Relaxed structures: HfCoNiSi3

In HfCoNiSi3, one Ni atom in 4 was replaced by Al, Pt or Au. All runs used one cell of 24 atoms, in which the atoms and the lattice relaxed.

HfCoNiSi3 (R3m), relaxed in r2SCAN+rVV10:
{"group": "R3m", "cell": {"a": 3.857, "c": 20.036}, "sites": [["Co", "3a", 0, 0, 0.9959], ["Hf", "3a", 0, 0, 0.123], ["Ni", "3a", 0, 0, 0.5107], ["Si", "3a", 0, 0, 0.366], ["Si", "3a", 0, 0, 0.6247], ["Si", "3a", 0, 0, 0.8797]]}

HfCoNiSi3 (R3m), relaxed in HSE06:
{"group": "R3m", "cell": {"a": 3.858, "c": 20.055}, "sites": [["Co", "3a", 0, 0, 0.9958], ["Hf", "3a", 0, 0, 0.1229], ["Ni", "3a", 0, 0, 0.5107], ["Si", "3a", 0, 0, 0.3662], ["Si", "3a", 0, 0, 0.6242], ["Si", "3a", 0, 0, 0.8802]]}

Al substituting for Ni in HfCoNiSi3 (R3m), 1 in 4, relaxed in r2SCAN:
{"group": "R3m", "cell": {"a": 7.744, "c": 20.031}, "sites": [["Al", "3a", 0, 0, 0.5755], ["Co", "3a", 0, 0, 0.9876], ["Co", "9b", 0.1693, 0.3386, 0.3227], ["Hf", "3a", 0, 0, 0.117], ["Hf", "9b", 0.0282, 0.5141, 0.1189], ["Ni", "9b", 0.0005, 0.5002, 0.5027], ["Si", "3a", 0, 0, 0.3552], ["Si", "3a", 0, 0, 0.7035], ["Si", "3a", 0, 0, 0.8678], ["Si", "9b", 0.0027, 0.5014, 0.6173], ["Si", "9b", 0.0201, 0.51, 0.8732], ["Si", "9b", 0.1759, 0.3518, 0.6963]]}

Al substituting for Ni in HfCoNiSi3 (R3m), 1 in 4, relaxed in PBEsol:
{"group": "R3m", "cell": {"a": 7.728, "c": 19.893}, "sites": [["Al", "3a", 0, 0, 0.4226], ["Co", "3a", 0, 0, 0.0128], ["Co", "9b", 0.0069, 0.5035, 0.0105], ["Hf", "3a", 0, 0, 0.8836], ["Hf", "9b", 0.1842, 0.3685, 0.2143], ["Ni", "9b", 0.1674, 0.3347, 0.832], ["Si", "3a", 0, 0, 0.1335], ["Si", "3a", 0, 0, 0.2918], ["Si", "3a", 0, 0, 0.6459], ["Si", "9b", 0.0185, 0.5093, 0.6366], ["Si", "9b", 0.1685, 0.3369, 0.7162], ["Si", "9b", 0.177, 0.354, 0.4603]]}

Al substituting for Ni in HfCoNiSi3 (R3m), 1 in 4, relaxed in r2SCAN+rVV10:
{"group": "R3m", "cell": {"a": 7.728, "c": 19.978}, "sites": [["Al", "3a", 0, 0, 0.9242], ["Co", "3a", 0, 0, 0.5124], ["Co", "9b", 0.0054, 0.5027, 0.5106], ["Hf", "3a", 0, 0, 0.3831], ["Hf", "9b", 0.1813, 0.3627, 0.7144], ["Ni", "9b", 0.167, 0.334, 0.331], ["Si", "3a", 0, 0, 0.145], ["Si", "3a", 0, 0, 0.6321], ["Si", "3a", 0, 0, 0.7958], ["Si", "9b", 0.0184, 0.5092, 0.1369], ["Si", "9b", 0.1682, 0.3364, 0.2162], ["Si", "9b", 0.1768, 0.3536, 0.96]]}

Al substituting for Ni in HfCoNiSi3 (R3m), 1 in 4, relaxed in HSE06:
{"group": "R3m", "cell": {"a": 7.725, "c": 20.045}, "sites": [["Al", "3a", 0, 0, 0.5758], ["Co", "3a", 0, 0, 0.9876], ["Co", "9b", 0.1691, 0.3382, 0.3224], ["Hf", "3a", 0, 0, 0.1172], ["Hf", "9b", 0.0271, 0.5136, 0.1186], ["Ni", "9b", 0.0003, 0.5002, 0.5031], ["Si", "3a", 0, 0, 0.3544], ["Si", "3a", 0, 0, 0.7039], ["Si", "3a", 0, 0, 0.8682], ["Si", "9b", 0.004, 0.502, 0.6169], ["Si", "9b", 0.0208, 0.5104, 0.8736], ["Si", "9b", 0.1761, 0.3522, 0.6964]]}

Pt substituting for Ni in HfCoNiSi3 (R3m), 1 in 4, relaxed in r2SCAN:
{"group": "R3m", "cell": {"a": 7.785, "c": 19.895}, "sites": [["Co", "3a", 0, 0, 0.4895], ["Co", "9b", 0.1676, 0.3351, 0.8234], ["Hf", "3a", 0, 0, 0.617], ["Hf", "9b", 0.0312, 0.5156, 0.6204], ["Ni", "9b", 0.0031, 0.5015, 0.9994], ["Pt", "3a", 0, 0, 0.0515], ["Si", "3a", 0, 0, 0.1685], ["Si", "3a", 0, 0, 0.3687], ["Si", "3a", 0, 0, 0.855], ["Si", "9b", 0.0073, 0.5036, 0.1186], ["Si", "9b", 0.0276, 0.5138, 0.3761], ["Si", "9b", 0.173, 0.3461, 0.2004]]}

Pt substituting for Ni in HfCoNiSi3 (R3m), 1 in 4, relaxed in PBEsol:
{"group": "R3m", "cell": {"a": 7.765, "c": 19.794}, "sites": [["Co", "3a", 0, 0, 0.0078], ["Co", "9b", 0.0021, 0.5011, 0.0072], ["Hf", "3a", 0, 0, 0.8801], ["Hf", "9b", 0.1842, 0.3685, 0.2104], ["Ni", "9b", 0.1688, 0.3376, 0.8318], ["Pt", "3a", 0, 0, 0.4435], ["Si", "3a", 0, 0, 0.1292], ["Si", "3a", 0, 0, 0.3255], ["Si", "3a", 0, 0, 0.6425], ["Si", "9b", 0.0136, 0.5068, 0.6293], ["Si", "9b", 0.1705, 0.341, 0.7119], ["Si", "9b", 0.1802, 0.3603, 0.4549]]}

Pt substituting for Ni in HfCoNiSi3 (R3m), 1 in 4, relaxed in r2SCAN+rVV10:
{"group": "R3m", "cell": {"a": 7.768, "c": 19.844}, "sites": [["Co", "3a", 0, 0, 0.9923], ["Co", "9b", 0.1677, 0.3353, 0.3262], ["Hf", "3a", 0, 0, 0.1199], ["Hf", "9b", 0.0322, 0.5161, 0.1232], ["Ni", "9b", 0.0033, 0.5016, 0.5021], ["Pt", "3a", 0, 0, 0.5552], ["Si", "3a", 0, 0, 0.3579], ["Si", "3a", 0, 0, 0.6725], ["Si", "3a", 0, 0, 0.8715], ["Si", "9b", 0.0074, 0.5037, 0.6213], ["Si", "9b", 0.0274, 0.5137, 0.8789], ["Si", "9b", 0.1732, 0.3463, 0.7035]]}

Pt substituting for Ni in HfCoNiSi3 (R3m), 1 in 4, relaxed in HSE06:
{"group": "R3m", "cell": {"a": 7.769, "c": 19.839}, "sites": [["Co", "3a", 0, 0, 0.9919], ["Co", "9b", 0.1683, 0.3367, 0.3256], ["Hf", "3a", 0, 0, 0.1199], ["Hf", "9b", 0.0326, 0.5163, 0.1232], ["Ni", "9b", 0.0029, 0.5015, 0.5022], ["Pt", "3a", 0, 0, 0.5568], ["Si", "3a", 0, 0, 0.3566], ["Si", "3a", 0, 0, 0.6739], ["Si", "3a", 0, 0, 0.871], ["Si", "9b", 0.0081, 0.5041, 0.621], ["Si", "9b", 0.0275, 0.5138, 0.8793], ["Si", "9b", 0.1735, 0.3469, 0.7038]]}

Au substituting for Ni in HfCoNiSi3 (R3m), 1 in 4, relaxed in r2SCAN:
{"group": "R3m", "cell": {"a": 7.798, "c": 19.942}, "sites": [["Au", "3a", 0, 0, 0.4442], ["Co", "3a", 0, 0, 0.0096], ["Co", "9b", 0.0014, 0.5007, 0.0083], ["Hf", "3a", 0, 0, 0.8822], ["Hf", "9b", 0.1826, 0.3652, 0.2124], ["Ni", "9b", 0.1684, 0.3369, 0.8324], ["Si", "3a", 0, 0, 0.1308], ["Si", "3a", 0, 0, 0.3253], ["Si", "3a", 0, 0, 0.6427], ["Si", "9b", 0.0137, 0.5068, 0.6319], ["Si", "9b", 0.17, 0.3399, 0.7139], ["Si", "9b", 0.1825, 0.365, 0.457]]}

Au substituting for Ni in HfCoNiSi3 (R3m), 1 in 4, relaxed in PBEsol:
{"group": "R3m", "cell": {"a": 7.778, "c": 19.795}, "sites": [["Au", "3a", 0, 0, 0.5606], ["Co", "3a", 0, 0, 0.9896], ["Co", "9b", 0.1676, 0.3353, 0.3242], ["Hf", "3a", 0, 0, 0.1175], ["Hf", "9b", 0.0354, 0.5177, 0.1205], ["Ni", "9b", 0.004, 0.502, 0.5], ["Si", "3a", 0, 0, 0.3562], ["Si", "3a", 0, 0, 0.6828], ["Si", "3a", 0, 0, 0.8676], ["Si", "9b", 0.0068, 0.5034, 0.6191], ["Si", "9b", 0.0304, 0.5152, 0.8755], ["Si", "9b", 0.1745, 0.349, 0.7016]]}

Au substituting for Ni in HfCoNiSi3 (R3m), 1 in 4, relaxed in r2SCAN+rVV10:
{"group": "R3m", "cell": {"a": 7.781, "c": 19.879}, "sites": [["Au", "3a", 0, 0, 0.0558], ["Co", "3a", 0, 0, 0.4892], ["Co", "9b", 0.1675, 0.335, 0.8238], ["Hf", "3a", 0, 0, 0.6166], ["Hf", "9b", 0.0329, 0.5165, 0.6198], ["Ni", "9b", 0.0036, 0.5018, 0.9996], ["Si", "3a", 0, 0, 0.1751], ["Si", "3a", 0, 0, 0.3679], ["Si", "3a", 0, 0, 0.856], ["Si", "9b", 0.0068, 0.5034, 0.1182], ["Si", "9b", 0.0315, 0.5157, 0.375], ["Si", "9b", 0.1737, 0.3474, 0.2004]]}

Au substituting for Ni in HfCoNiSi3 (R3m), 1 in 4, relaxed in HSE06:
{"group": "R3m", "cell": {"a": 7.782, "c": 19.891}, "sites": [["Au", "3a", 0, 0, 0.5585], ["Co", "3a", 0, 0, 0.99], ["Co", "9b", 0.1679, 0.3358, 0.3243], ["Hf", "3a", 0, 0, 0.1178], ["Hf", "9b", 0.033, 0.5165, 0.1207], ["Ni", "9b", 0.0036, 0.5018, 0.5011], ["Si", "3a", 0, 0, 0.3558], ["Si", "3a", 0, 0, 0.6775], ["Si", "3a", 0, 0, 0.8687], ["Si", "9b", 0.0074, 0.5037, 0.6189], ["Si", "9b", 0.0318, 0.5159, 0.8762], ["Si", "9b", 0.1739, 0.3478, 0.7019]]}
